Relaxed structures: TaWSSe3

One point defect at a time was put into TaWSSe3: S vacancy; Se vacancy (site 2 of 3); Ta vacancy. The perfect cell has 24 atoms. Its lattice was held, and the atoms relaxed.

A neutral S vacancy in TaWSSe3 (P3m1), 24-atom cell, relaxed in PBE+D3(BJ) (VASP):
{"group": "P3m1", "cell": {"a": 6.646, "c": 12.517}, "sites": [["S", "3d", 0.0046, 0.5023, 0.8789], ["Se", "1a", 0, 0, 0.6119], ["Se", "1c", "2/3", "1/3", 0.1136], ["Se", "1c", "2/3", "1/3", 0.3808], ["Se", "3d", 0.0052, 0.5026, 0.623], ["Se", "3d", 0.1663, 0.3327, 0.114], ["Se", "3d", 0.1669, 0.3338, 0.3807], ["Ta", "1c", "2/3", "1/3", 0.7581], ["Ta", "3d", 0.1572, 0.3143, 0.7585], ["W", "1a", 0, 0, 0.2478], ["W", "3d", 0.5001, 0.0003, 0.2473]]}

A neutral Se vacancy (site 2 of 3) in TaWSSe3 (P3m1), 24-atom cell, relaxed in PBE+D3(BJ) (VASP):
{"group": "P3m1", "cell": {"a": 6.646, "c": 12.517}, "sites": [["S", "1a", 0, 0, 0.8519], ["S", "3d", 0.5007, 0.0014, 0.8885], ["Se", "1c", "2/3", "1/3", 0.1157], ["Se", "1c", "2/3", "1/3", 0.3819], ["Se", "3d", 0.1664, 0.3328, 0.1154], ["Se", "3d", 0.1665, 0.333, 0.3822], ["Se", "3d", 0.5016, 0.0033, 0.6194], ["Ta", "1c", "2/3", "1/3", 0.7608], ["Ta", "3d", 0.1825, 0.3651, 0.7624], ["W", "1a", 0, 0, 0.2489], ["W", "3d", 0.0002, 0.5001, 0.2487]]}
